Relaxed structures: Na3Hg

In Na3Hg, every Hg atom was replaced by Cd, In or Au. Each began in the structure of Na3Hg, and the atoms and the lattice relaxed within its symmetry.

Na3Hg (Fm-3m), relaxed in WC (GPAW):
{"group": "Fm-3m", "cell": {"a": 7.627}, "sites": [["Hg", "4a", 0, 0, 0], ["Na", "4b", 0, 0, 0.5], ["Na", "8c", 0.25, 0.25, 0.25]]}

Na3Hg (Fm-3m), relaxed in r2SCAN (GPAW):
{"group": "Fm-3m", "cell": {"a": 7.638}, "sites": [["Hg", "4a", 0, 0, 0], ["Na", "4b", 0, 0, 0.5], ["Na", "8c", 0.25, 0.25, 0.25]]}

Na3Hg (Fm-3m), relaxed in LDA (SIESTA):
{"group": "Fm-3m", "cell": {"a": 7.168}, "sites": [["Hg", "4a", 0, 0, 0], ["Na", "4b", 0, 0, 0.5], ["Na", "8c", 0.25, 0.25, 0.25]]}

Na3Cd (Fm-3m), relaxed in PBEsol (VASP):
{"group": "Fm-3m", "cell": {"a": 7.688}, "sites": [["Cd", "4a", 0, 0, 0], ["Na", "4b", 0, 0, 0.5], ["Na", "8c", 0.25, 0.25, 0.25]]}

Na3Cd (Fm-3m), relaxed in WC (GPAW):
{"group": "Fm-3m", "cell": {"a": 7.719}, "sites": [["Cd", "4a", 0, 0, 0], ["Na", "4b", 0, 0, 0.5], ["Na", "8c", 0.25, 0.25, 0.25]]}

Na3Cd (Fm-3m), relaxed in LDA (SIESTA):
{"group": "Fm-3m", "cell": {"a": 7.378}, "sites": [["Cd", "4a", 0, 0, 0], ["Na", "4b", 0, 0, 0.5], ["Na", "8c", 0.25, 0.25, 0.25]]}

Na3In (Fm-3m), relaxed in PBEsol (VASP):
{"group": "Fm-3m", "cell": {"a": 7.71}, "sites": [["In", "4a", 0, 0, 0], ["Na", "4b", 0, 0, 0.5], ["Na", "8c", 0.25, 0.25, 0.25]]}

Na3In (Fm-3m), relaxed in WC (GPAW):
{"group": "Fm-3m", "cell": {"a": 7.727}, "sites": [["In", "4a", 0, 0, 0], ["Na", "4b", 0, 0, 0.5], ["Na", "8c", 0.25, 0.25, 0.25]]}

Na3In (Fm-3m), relaxed in LDA (SIESTA):
{"group": "Fm-3m", "cell": {"a": 7.533}, "sites": [["In", "4a", 0, 0, 0], ["Na", "4b", 0, 0, 0.5], ["Na", "8c", 0.25, 0.25, 0.25]]}

Na3Au (Fm-3m), unstable to distortion according to a learned potential, relaxed in PBEsol (VASP):
{"group": "Fm-3m", "cell": {"a": 7.227}, "sites": [["Au", "4a", 0, 0, 0], ["Na", "4b", 0, 0, 0.5], ["Na", "8c", 0.25, 0.25, 0.25]]}

Na3Au (Fm-3m), unstable to distortion according to a learned potential, relaxed in WC (GPAW):
{"group": "Fm-3m", "cell": {"a": 7.259}, "sites": [["Au", "4a", 0, 0, 0], ["Na", "4b", 0, 0, 0.5], ["Na", "8c", 0.25, 0.25, 0.25]]}

Na3Au (Fm-3m), unstable to distortion according to a learned potential, relaxed in LDA (SIESTA):
{"group": "Fm-3m", "cell": {"a": 7.022}, "sites": [["Au", "4a", 0, 0, 0], ["Na", "4b", 0, 0, 0.5], ["Na", "8c", 0.25, 0.25, 0.25]]}

Na3In (Fm-3m), held on the lattice of Na3Hg, relaxed in PBEsol (VASP):
{"group": "Fm-3m", "cell": {"a": 7.586}, "sites": [["In", "4a", 0, 0, 0], ["Na", "4b", 0, 0, 0.5], ["Na", "8c", 0.25, 0.25, 0.25]]}

Na3In (Fm-3m), held on the lattice of Na3Hg, relaxed in WC (GPAW):
{"group": "Fm-3m", "cell": {"a": 7.627}, "sites": [["In", "4a", 0, 0, 0], ["Na", "4b", 0, 0, 0.5], ["Na", "8c", 0.25, 0.25, 0.25]]}

Na3In (Fm-3m), held on the lattice of Na3Hg, relaxed in LDA (SIESTA):
{"group": "Fm-3m", "cell": {"a": 7.169}, "sites": [["In", "4a", 0, 0, 0], ["Na", "4b", 0, 0, 0.5], ["Na", "8c", 0.25, 0.25, 0.25]]}
